Computed properties of LaCrS3 (R-3)

This crystal was derived from LaCrO3 (R-3c) by replacing O by S.

The geometry is from r2SCAN (VASP, 520 eV cutoff) under symmetry constraints. Single-point runs followed with the hybrid HSE06 (VASP) and LDA (Quantum ESPRESSO). Values from PBEsol (VASP) follow a separate relaxation.

Computing times, on virtual CPUs of a shared Intel Xeon server
Method | k-points | One run
r2SCAN (VASP) | 5×5×5 | not given
r2SCAN (GPAW) | 5×5×5 | 53 min on 8 CPUs
PBEsol (VASP) | 5×5×5 | not given
LDA (Quantum ESPRESSO) | 5×5×5 | not given
r2SCAN+rVV10 (VASP) | 5×5×5 | not given
HSE06 (VASP) | 3×3×3 | not given
One run is the wall time to compute the 10-atom cell from scratch, at fixed geometry with those k-points, plus any analysis of its bands, orbitals and charges, which differs between methods.

To within 0.02 Å, the relaxed crystal has the higher symmetry R-3c. In a test of crystals so near a higher symmetry, about one in twenty had stopped over 1 meV per atom short of its minimum. The formation energy's elemental references include the S8 molecule. Bulk LaCrS3 was computed with one antiparallel order, which can lower its symmetry. At its relaxed geometry under PBEsol, the parallel order ends about 45 meV per magnetic atom higher, and no other order was tried.

{"space_group": "R-3 (No. 148, hexagonal axes)", "abc_angstrom": [6.785, 6.785, 15.263], "angles": [90, 90, 120], "sites": [["S", "18f", 0.2496, 0.3333, 0.0833], ["Cr", "3b", 0, 0, 0.5], ["Cr", "3a", 0, 0, 0], ["La", "6c", 0, 0, 0.25]]}

Cr has 6 S at 2.40 Å.

Property | Method and value
Band gap (eV) | r2SCAN gives 0.72, HSE06 gives 1.41, PBEsol gives 0.36, LDA gives 0.41
Formation energy (eV/atom) | r2SCAN gives −1.722, PBEsol gives −1.427
Volume per atom (Å³) | r2SCAN gives 20.29, PBEsol gives 19.18
Harmonic-mean electron mass (m_e) | PBEsol gives 0.625
Harmonic-mean hole mass (m_e) | r2SCAN gives 0.29, PBEsol gives 0.19

In r2SCAN the gap is nearly direct; the valence edge is mainly S p; the conduction edge is mainly Cr d.

A sample of this composition has been made, with a cell that fits Pnma (Infona abstract record (authors and year not shown)).